Relaxed structures: Ir2RhCo4Ni

One point defect at a time was put into Ir2RhCo4Ni: Co-on-Ni antisite; Ir vacancy (next to 8 Co and 4 Ni). The perfect cell has 32 atoms. Its lattice was held, and the atoms relaxed.

Ir2RhCo4Ni (P4/mmm), spin-polarized, relaxed in r2SCAN:
{"group": "P4/mmm", "cell": {"a": 3.724, "c": 7.145}, "sites": [["Co", "4i", 0, 0.5, 0.2447], ["Ir", "1b", 0, 0, 0.5], ["Ir", "1c", 0.5, 0.5, 0], ["Ni", "1a", 0, 0, 0], ["Rh", "1d", 0.5, 0.5, 0.5]]}

A neutral Co-on-Ni antisite in Ir2RhCo4Ni (P4/mmm), 32-atom cell, spin-polarized, relaxed in r2SCAN:
{"group": "I4/mmm", "cell": {"a": 7.449, "c": 14.29}, "sites": [["Co", "2a", 0, 0, 0], ["Co", "16n", 0, 0.249, 0.1223], ["Co", "16n", 0, 0.2503, 0.3775], ["Ir", "4d", 0, 0.5, 0.25], ["Ir", "4e", 0, 0, 0.2507], ["Ir", "8h", 0.2493, 0.2493, 0.5], ["Ni", "2b", 0, 0, 0.5], ["Ni", "4c", 0, 0.5, 0], ["Rh", "8f", 0.25, 0.25, 0.25]]}

A neutral Co-on-Ni antisite in Ir2RhCo4Ni (P4/mmm), 32-atom cell, spin-polarized, relaxed in PBEsol:
{"group": "I4/mmm", "cell": {"a": 7.276, "c": 14.073}, "sites": [["Co", "2a", 0, 0, 0], ["Co", "16n", 0, 0.2482, 0.1231], ["Co", "16n", 0, 0.2507, 0.3768], ["Ir", "4d", 0, 0.5, 0.25], ["Ir", "4e", 0, 0, 0.2508], ["Ir", "8h", 0.2497, 0.2497, 0], ["Ni", "2b", 0, 0, 0.5], ["Ni", "4c", 0, 0.5, 0], ["Rh", "8f", 0.25, 0.25, 0.25]]}

A neutral Ir vacancy (next to 8 Co and 4 Ni) in Ir2RhCo4Ni (P4/mmm), 32-atom cell, spin-polarized, relaxed in r2SCAN:
{"group": "I4/mmm", "cell": {"a": 7.449, "c": 14.29}, "sites": [["Co", "16n", 0, 0.2433, 0.3809], ["Co", "16n", 0, 0.2493, 0.1228], ["Ir", "2a", 0, 0, 0], ["Ir", "4c", 0, 0.5, 0], ["Ir", "8f", 0.25, 0.25, 0.25], ["Ni", "8h", 0.2492, 0.2492, 0], ["Rh", "4d", 0, 0.5, 0.25], ["Rh", "4e", 0, 0, 0.2524]]}

A neutral Ir vacancy (next to 8 Co and 4 Ni) in Ir2RhCo4Ni (P4/mmm), 32-atom cell, spin-polarized, relaxed in PBEsol:
{"group": "I4/mmm", "cell": {"a": 7.276, "c": 14.073}, "sites": [["Co", "16n", 0, 0.2439, 0.3806], ["Co", "16n", 0, 0.249, 0.1231], ["Ir", "2a", 0, 0, 0], ["Ir", "4c", 0, 0.5, 0], ["Ir", "8f", 0.25, 0.25, 0.25], ["Ni", "8h", 0.2498, 0.2498, 0], ["Rh", "4d", 0, 0.5, 0.25], ["Rh", "4e", 0, 0, 0.2517]]}
